Relaxed structures: KSmS2

Films of KSmS2 with (11-20) faces were cut to different thicknesses. Each has the bulk's composition, and bare surfaces. The in-plane lattice was held at the bulk's, and all atoms relaxed.

The (11-20) surface of KSmS2 (R-3m), 4.1 Å film, spin-polarized, relaxed in PBEsol (our DFT code):
8
Lattice="7.5702 -0.0001 0 -2.2291 6.757 0 0 0 15.0539" pbc="T T F"
K -1.115 3.379 6.419
S 1.649 1.567 6.532
S 3.692 5.19 6.532
Sm 3.785 0 6.933
Sm 2.671 3.378 8.121
S 4.807 1.812 8.522
S 0.534 4.945 8.522
K 0 0 8.635

The (11-20) surface of KSmS2 (R-3m), 4.1 Å film, spin-polarized, relaxed in r2SCAN (VASP):
8
Lattice="7.6168 -0.0277 0 -2.2675 6.8734 0 0 0 15.0539" pbc="T T F"
K -1.134 3.437 6.383
S 1.65 1.561 6.503
S 3.699 5.285 6.503
Sm 3.808 -0.014 6.993
Sm 2.675 3.423 8.061
S 4.833 1.848 8.551
S 0.516 4.998 8.551
K 0 0 8.671

The (11-20) surface of KSmS2 (R-3m), 6.2 Å film, spin-polarized, relaxed in PBEsol (our DFT code):
12
Lattice="7.5702 -0.0001 0 -2.2291 6.757 0 0 0 17.1079" pbc="T T F"
K -1.115 3.379 6.421
S 1.763 1.71 6.543
S 3.578 5.047 6.543
Sm 3.785 0 6.718
K 0 0 8.554
S 4.907 1.649 8.554
Sm 2.671 3.378 8.554
S 0.434 5.108 8.554
Sm 3.785 0 10.39
S 1.763 1.71 10.565
S 3.578 5.047 10.565
K -1.115 3.379 10.687
